Relaxed structures: MgLaGa

One point defect at a time was put into MgLaGa: Ga vacancy (next to 6 La and 3 Mg); La vacancy; Mg-on-La antisite. The perfect cell has 27 atoms. Its lattice was held, and the atoms relaxed.

MgLaGa (P31m), relaxed in PBEsol:
{"group": "P31m", "cell": {"a": 7.48, "c": 4.582}, "sites": [["Ga", "1a", 0, 0, 0.9999], ["Ga", "2b", "1/3", "2/3", 0.5001], ["La", "3c", 0, 0.4239, 0], ["Mg", "3c", 0, 0.7579, 0.5]]}

A neutral Ga vacancy (next to 6 La and 3 Mg) in MgLaGa (P31m), 27-atom cell, relaxed in PBEsol:
{"group": "R3", "cell": {"a": 12.956, "c": 13.746}, "sites": [["Ga", "3a", 0, 0, 0.1641], ["Ga", "3a", 0, 0, 0.5038], ["Ga", "9b", 0.0003, 0.6667, 0.3335], ["Ga", "9b", 0.0023, 0.3349, 0.833], ["La", "9b", 0.1911, 0.4716, 0.3329], ["La", "9b", 0.1925, 0.0533, 0.3343], ["La", "9b", 0.1929, 0.4738, 0.6658], ["Mg", "9b", 0.0761, 0.5854, 0.4995], ["Mg", "9b", 0.08, 0.5855, 0.1675], ["Mg", "9b", 0.0818, 0.8304, 0.1664]]}

A neutral La vacancy in MgLaGa (P31m), 27-atom cell, relaxed in PBEsol:
26
Lattice="3.7402 6.4782 -4.5818 3.7402 -6.4782 -4.5818 -7.4804 0 -4.5818" pbc="T T T"
Mg -0.952 1.65 -11.586
Mg -0.886 -1.54 -11.477
Mg 1.777 -0.003 -11.477
La -2.204 -3.689 -9.175
La 1.579 -2.735 -9.16
La -3.197 -0.066 -9.151
Ga -0.011 0.018 -9.17
La 4.297 0.064 -9.175
La 1.656 2.736 -9.151
La -2.129 3.688 -9.188
Ga -3.721 6.445 -9.185
Ga -0.049 -4.344 -6.969
Ga 3.787 -2.13 -6.969
Mg -0.892 1.545 -6.854
Ga -3.736 2.161 -6.864
Ga -0.003 4.315 -6.864
Mg 2.785 -4.824 -6.778
Ga -3.683 -2.159 -6.78
Mg -0.851 -1.589 -6.824
Mg 1.801 -0.058 -6.824
Ga 3.711 2.11 -6.78
La -3.161 -0.008 -4.577
Ga -0.006 0.011 -4.551
La 1.588 2.734 -4.577
Mg -0.881 -1.567 -2.311
Mg 1.798 -0.021 -2.311

A neutral Mg-on-La antisite in MgLaGa (P31m), 27-atom cell, relaxed in PBEsol:
27
Lattice="3.7402 6.4782 -4.5818 3.7402 -6.4782 -4.5818 -7.4804 0 -4.5818" pbc="T T T"
Mg -0.929 1.609 -11.524
Mg -0.91 -1.554 -11.44
Mg 1.801 0.012 -11.44
La -2.215 -3.726 -9.153
La 1.568 -2.716 -9.176
La -3.226 -0.043 -9.174
Ga -0.016 0.028 -9.168
La 4.334 0.055 -9.153
La 1.65 2.772 -9.174
Ga -3.713 6.432 -9.156
La -2.133 3.694 -9.133
Ga 0.02 -4.308 -6.896
Ga -3.761 -2.178 -6.86
Ga 3.72 -2.171 -6.896
Mg -0.885 -1.576 -6.879
Mg 1.808 -0.022 -6.879
Mg -0.891 1.543 -6.851
Ga -3.747 2.148 -6.859
Ga 3.766 2.168 -6.86
Ga 0.014 4.319 -6.859
Mg 2.817 -4.879 -6.828
Mg 1.561 -2.703 -4.611
Ga 0.034 -0.06 -4.583
La -3.175 -0.002 -4.58
La 1.589 2.749 -4.58
Mg -0.882 -1.57 -2.299
Mg 1.801 -0.021 -2.299

A neutral Mg-on-La antisite in MgLaGa (P31m), 27-atom cell, relaxed in r2SCAN:
27
Lattice="3.7897 6.564 -4.6335 3.7897 -6.564 -4.6335 -7.5794 0 -4.6335" pbc="T T T"
Mg -0.944 1.635 -11.665
Mg -0.916 -1.562 -11.568
Mg 1.811 0.013 -11.568
La -2.246 -3.774 -9.255
La 1.592 -2.757 -9.282
La -3.266 -0.045 -9.278
Ga -0.013 0.022 -9.269
La 4.391 0.058 -9.255
La 1.672 2.806 -9.278
Ga -3.762 6.515 -9.26
La -2.164 3.748 -9.236
Ga 0.024 -4.364 -6.972
Ga 3.768 -2.203 -6.972
Mg -0.882 -1.597 -6.95
Mg 1.824 -0.035 -6.95
Mg 2.853 -4.941 -6.886
Ga -3.812 -2.207 -6.936
Mg -0.894 1.549 -6.936
Ga -3.799 2.171 -6.939
Ga 3.817 2.197 -6.936
Ga 0.019 4.376 -6.939
Mg 1.568 -2.717 -4.666
Ga 0.035 -0.06 -4.636
La -3.215 0 -4.631
La 1.607 2.785 -4.631
Mg -0.882 -1.585 -2.331
Mg 1.814 -0.029 -2.331
